Relaxed structures: AuCu3

In AuCu3, every Au atom was replaced by Ni or Pt. Each began in the structure of AuCu3, and the atoms and the lattice relaxed within its symmetry.

AuCu3 (Pmm2), relaxed in r2SCAN (VASP):
{"group": "Pmm2", "cell": {"a": 2.701, "b": 4.298, "c": 4.549}, "sites": [["Au", "1d", 0.5, 0.5, 0.8337], ["Cu", "1a", 0, 0, 0.0122], ["Cu", "1b", 0, 0.5, 0.3354], ["Cu", "1c", 0.5, 0, 0.4845]]}

AuCu3 (Pmm2), relaxed in OFR2 (VASP):
{"group": "Pmm2", "cell": {"a": 2.683, "b": 4.273, "c": 4.525}, "sites": [["Au", "1d", 0.5, 0.5, 0.833], ["Cu", "1a", 0, 0, 0.0127], ["Cu", "1b", 0, 0.5, 0.3346], ["Cu", "1c", 0.5, 0, 0.4855]]}

AuCu3 (Pmm2), relaxed in AM05 (SIESTA):
{"group": "Pmm2", "cell": {"a": 2.687, "b": 4.274, "c": 4.513}, "sites": [["Au", "1d", 0.5, 0.5, 0.8354], ["Cu", "1a", 0, 0, 0.0094], ["Cu", "1b", 0, 0.5, 0.337], ["Cu", "1c", 0.5, 0, 0.4839]]}

NiCu3 (Pmm2), relaxed in r2SCAN (VASP):
{"group": "Pmm2", "cell": {"a": 2.514, "b": 4.119, "c": 4.32}, "sites": [["Cu", "1a", 0, 0, 0.9959], ["Cu", "1b", 0, 0.5, 0.3337], ["Cu", "1c", 0.5, 0, 0.5009], ["Ni", "1d", 0.5, 0.5, 0.8354]]}

NiCu3 (Pmm2), relaxed in OFR2 (VASP):
{"group": "Pmm2", "cell": {"a": 2.505, "b": 4.103, "c": 4.3}, "sites": [["Cu", "1a", 0, 0, 0.9956], ["Cu", "1b", 0, 0.5, 0.334], ["Cu", "1c", 0.5, 0, 0.5005], ["Ni", "1d", 0.5, 0.5, 0.8356]]}

NiCu3 (Pmm2), relaxed in AM05 (SIESTA):
{"group": "Pmm2", "cell": {"a": 2.505, "b": 4.086, "c": 4.28}, "sites": [["Cu", "1a", 0, 0, 0.9937], ["Cu", "1b", 0, 0.5, 0.3362], ["Cu", "1c", 0.5, 0, 0.4982], ["Ni", "1d", 0.5, 0.5, 0.8377]]}

PtCu3 (Pmm2), relaxed in OFR2 (VASP):
{"group": "Pmm2", "cell": {"a": 2.733, "b": 4.208, "c": 4.345}, "sites": [["Cu", "1a", 0, 0, 0.9897], ["Cu", "1b", 0, 0.5, 0.3462], ["Cu", "1c", 0.5, 0, 0.4832], ["Pt", "1d", 0.5, 0.5, 0.8467]]}

PtCu3 (Pmm2), relaxed in AM05 (SIESTA):
{"group": "Pmm2", "cell": {"a": 2.728, "b": 4.197, "c": 4.315}, "sites": [["Cu", "1a", 0, 0, 0.9837], ["Cu", "1b", 0, 0.5, 0.352], ["Cu", "1c", 0.5, 0, 0.4778], ["Pt", "1d", 0.5, 0.5, 0.8523]]}

NiCu3 (Pmm2), held on the lattice of AuCu3, relaxed in r2SCAN (VASP):
{"group": "Pmm2", "cell": {"a": 2.701, "b": 4.297, "c": 4.55}, "sites": [["Cu", "1a", 0, 0, 0.9902], ["Cu", "1b", 0, 0.5, 0.3359], ["Cu", "1c", 0.5, 0, 0.5011], ["Ni", "1d", 0.5, 0.5, 0.8386]]}

NiCu3 (Pmm2), held on the lattice of AuCu3, relaxed in PBEsol (VASP):
{"group": "Pmm2", "cell": {"a": 2.681, "b": 4.277, "c": 4.522}, "sites": [["Cu", "1a", 0, 0, 0.9906], ["Cu", "1b", 0, 0.5, 0.3359], ["Cu", "1c", 0.5, 0, 0.5008], ["Ni", "1d", 0.5, 0.5, 0.8385]]}

NiCu3 (Pmm2), held on the lattice of AuCu3, relaxed in OFR2 (VASP):
{"group": "Pmm2", "cell": {"a": 2.683, "b": 4.273, "c": 4.526}, "sites": [["Cu", "1a", 0, 0, 0.9901], ["Cu", "1b", 0, 0.5, 0.3359], ["Cu", "1c", 0.5, 0, 0.501], ["Ni", "1d", 0.5, 0.5, 0.8388]]}

NiCu3 (Pmm2), held on the lattice of AuCu3, relaxed in AM05 (SIESTA):
{"group": "Pmm2", "cell": {"a": 2.685, "b": 4.275, "c": 4.514}, "sites": [["Cu", "1a", 0, 0, 0.9889], ["Cu", "1b", 0, 0.5, 0.3383], ["Cu", "1c", 0.5, 0, 0.498], ["Ni", "1d", 0.5, 0.5, 0.8406]]}
